Relaxed structures: LiBa2RuO6

In LiBa2RuO6, every Ru atom was replaced by Ti or Nb. Each began in the structure of LiBa2RuO6, and the atoms and the lattice relaxed within its symmetry.

LiBa2RuO6 (Fm-3m), relaxed in WC (GPAW):
{"group": "Fm-3m", "cell": {"a": 8.017}, "sites": [["Ba", "8c", 0.25, 0.25, 0.25], ["Li", "4a", 0, 0, 0], ["O", "24e", 0, 0, 0.2652], ["Ru", "4b", 0, 0, 0.5]]}

LiBa2RuO6 (Fm-3m), relaxed in SOGGA (VASP):
{"group": "Fm-3m", "cell": {"a": 7.952}, "sites": [["Ba", "8c", 0.25, 0.25, 0.25], ["Li", "4a", 0, 0, 0], ["O", "24e", 0, 0, 0.2635], ["Ru", "4b", 0, 0, 0.5]]}

LiBa2RuO6 (Fm-3m), relaxed in r2SCAN+rVV10 (VASP):
{"group": "Fm-3m", "cell": {"a": 8.007}, "sites": [["Ba", "8c", 0.25, 0.25, 0.25], ["Li", "4a", 0, 0, 0], ["O", "24e", 0, 0, 0.2643], ["Ru", "4b", 0, 0, 0.5]]}

LiBa2TiO6 (Fm-3m), spin-polarized, unstable to distortion according to a learned potential, relaxed in PBEsol (our DFT code) (doubtful: two programs disagree under PBEsol):
{"group": "Fm-3m", "cell": {"a": 8.053}, "sites": [["Ba", "8c", 0.25, 0.25, 0.25], ["Li", "4a", 0, 0, 0], ["O", "24e", 0, 0, 0.2599], ["Ti", "4b", 0, 0, 0.5]]}

LiBa2TiO6 (Fm-3m), spin-polarized, unstable to distortion according to a learned potential, relaxed in WC (GPAW) (doubtful):
{"group": "Fm-3m", "cell": {"a": 8.077}, "sites": [["Ba", "8c", 0.25, 0.25, 0.25], ["Li", "4a", 0, 0, 0], ["O", "24e", 0, 0, 0.26], ["Ti", "4b", 0, 0, 0.5]]}

LiBa2TiO6 (Fm-3m), spin-polarized, unstable to distortion according to a learned potential, relaxed in SOGGA (VASP) (doubtful):
{"group": "Fm-3m", "cell": {"a": 8.004}, "sites": [["Ba", "8c", 0.25, 0.25, 0.25], ["Li", "4a", 0, 0, 0], ["O", "24e", 0, 0, 0.2586], ["Ti", "4b", 0, 0, 0.5]]}

LiBa2TiO6 (Fm-3m), spin-polarized, unstable to distortion according to a learned potential, relaxed in r2SCAN+rVV10 (VASP) (doubtful):
{"group": "Fm-3m", "cell": {"a": 8.064}, "sites": [["Ba", "8c", 0.25, 0.25, 0.25], ["Li", "4a", 0, 0, 0], ["O", "24e", 0, 0, 0.2592], ["Ti", "4b", 0, 0, 0.5]]}

LiBa2NbO6 (Fm-3m), relaxed in PBEsol (our DFT code):
{"group": "Fm-3m", "cell": {"a": 8.15}, "sites": [["Ba", "8c", 0.25, 0.25, 0.25], ["Li", "4a", 0, 0, 0], ["Nb", "4b", 0, 0, 0.5], ["O", "24e", 0, 0, 0.2579]]}

LiBa2NbO6 (Fm-3m), relaxed in WC (GPAW):
{"group": "Fm-3m", "cell": {"a": 8.182}, "sites": [["Ba", "8c", 0.25, 0.25, 0.25], ["Li", "4a", 0, 0, 0], ["Nb", "4b", 0, 0, 0.5], ["O", "24e", 0, 0, 0.2593]]}

LiBa2NbO6 (Fm-3m), relaxed in SOGGA (VASP):
{"group": "Fm-3m", "cell": {"a": 8.121}, "sites": [["Ba", "8c", 0.25, 0.25, 0.25], ["Li", "4a", 0, 0, 0], ["Nb", "4b", 0, 0, 0.5], ["O", "24e", 0, 0, 0.2574]]}

LiBa2NbO6 (Fm-3m), relaxed in r2SCAN+rVV10 (VASP):
{"group": "Fm-3m", "cell": {"a": 8.177}, "sites": [["Ba", "8c", 0.25, 0.25, 0.25], ["Li", "4a", 0, 0, 0], ["Nb", "4b", 0, 0, 0.5], ["O", "24e", 0, 0, 0.2582]]}

LiBa2TiO6 (Fm-3m), held on the lattice of LiBa2RuO6, spin-polarized, relaxed in r2SCAN (our DFT code):
{"group": "Fm-3m", "cell": {"a": 8.055}, "sites": [["Ba", "8c", 0.25, 0.25, 0.25], ["Li", "4a", 0, 0, 0], ["O", "24e", 0, 0, 0.2597], ["Ti", "4b", 0, 0, 0.5]]}

LiBa2TiO6 (Fm-3m), held on the lattice of LiBa2RuO6, spin-polarized, relaxed in PBEsol (our DFT code):
{"group": "Fm-3m", "cell": {"a": 7.981}, "sites": [["Ba", "8c", 0.25, 0.25, 0.25], ["Li", "4a", 0, 0, 0], ["O", "24e", 0, 0, 0.2584], ["Ti", "4b", 0, 0, 0.5]]}

LiBa2TiO6 (Fm-3m), held on the lattice of LiBa2RuO6, spin-polarized, relaxed in WC (GPAW) (doubtful):
{"group": "Fm-3m", "cell": {"a": 8.017}, "sites": [["Ba", "8c", 0.25, 0.25, 0.25], ["Li", "4a", 0, 0, 0], ["O", "24e", 0, 0, 0.2588], ["Ti", "4b", 0, 0, 0.5]]}

LiBa2TiO6 (Fm-3m), held on the lattice of LiBa2RuO6, spin-polarized, relaxed in SOGGA (VASP) (doubtful):
{"group": "Fm-3m", "cell": {"a": 7.952}, "sites": [["Ba", "8c", 0.25, 0.25, 0.25], ["Li", "4a", 0, 0, 0], ["O", "24e", 0, 0, 0.2576], ["Ti", "4b", 0, 0, 0.5]]}

LiBa2TiO6 (Fm-3m), held on the lattice of LiBa2RuO6, spin-polarized, relaxed in r2SCAN+rVV10 (VASP) (doubtful):
{"group": "Fm-3m", "cell": {"a": 8.007}, "sites": [["Ba", "8c", 0.25, 0.25, 0.25], ["Li", "4a", 0, 0, 0], ["O", "24e", 0, 0, 0.2581], ["Ti", "4b", 0, 0, 0.5]]}
